Trigonal LaCo2Ga from first principles

This crystal was modelled from LaNi2Ga (R-3m) by replacing Ni by Co.

How was it computed?
Our DFT code relaxed the cell in r2SCAN, with our DFT code's soft PAW datasets, plane waves to 500 eV, Gaussian smearing of 0.1 eV. A copy was also relaxed with the hybrid HSE06 (our DFT code) and PBEsol (our DFT code).

Computing times, on virtual CPUs of a shared AMD EPYC server
Method | k-points | One run
r2SCAN (our DFT code) | 10×10×10 | 73 s on 1 CPU
PBEsol (our DFT code) | 10×10×10 | 39 s on 1 CPU
r2SCAN+SOC (VASP) | 10×10×10 | not given
TPSS (VASP) | 10×10×10 | not given
HSE06 (our DFT code) | 8×8×8 | 35 s on 8 CPUs
PBEsol+DMFT (w2dynamics) | 12×12×12 | not given
One run is the wall time to compute the 4-atom cell from scratch, at fixed geometry with those k-points, plus any analysis of its bands, orbitals and charges, which differs between methods. DMFT's k-points and times are for primitive cells, which can have fewer atoms, and one run covers its bands and all the iterations of its loop.

r2SCAN tends to overstate a metal's moments. HSE06 tends to make a metal's bands too wide and its moments too large, so a GGA is often nearer to measurement. The density of states is a broadened average over interpolated bands, and can be 20% or more from the value at the Fermi level itself. Bulk LaCo2Ga was computed with parallel spins. At its relaxed geometry under PBEsol, one antiparallel start ends within 15 meV per magnetic atom, so the true order is left open. That test may not hold for r2SCAN, which finds much larger moments.

Where are the atoms?
The crystal is trigonal, R-3m (No. 166, hexagonal axes), with a = 4.193 Å, c = 15.375 Å. Its sites are Co 6c (0, 0, 0.1783); Ga 3b (0, 0, 1/2); La 3a (0, 0, 0).

What does the calculation predict?
Property | r2SCAN | HSE06 | PBEsol
Formation energy (eV/atom) | −0.258 | −0.324 | −0.300
Spin moment per atom (μB) | 0.81 | 0.92 | 0.19
Volume per atom (Å³) | 19.51 | 20.56 | 17.78
Bulk modulus (GPa) | n/a | 71 | 94
Density of states at E_F (states/eV per atom) | 0.56 | 0.41 | 1.07
Shear modulus (GPa) | n/a | 33 | 42

It has no band gap in r2SCAN, and the states at the Fermi level are mainly Co d and La d. It has none in HSE06 either. All-electron PBEsol in the program FLEUR disagrees on the density of states at E_F, giving 1.41 states/eV per atom. TPSS in the program VASP disagrees on the density of states at E_F, giving 1.38 states/eV per atom. Dynamical mean-field theory (PBEsol+DMFT in w2dynamics; U = 7.3 eV and J = 0.88 eV on Co d; no 4f states) describes the paramagnet at 600 K. Such results depend on U and J. The paramagnet is a Fermi liquid. It has a mass enhancement of 1.7 and no large unscreened d moment.

What is known of its stability?
At 0 K, r2SCAN finds no imaginary vibration at the zone centre.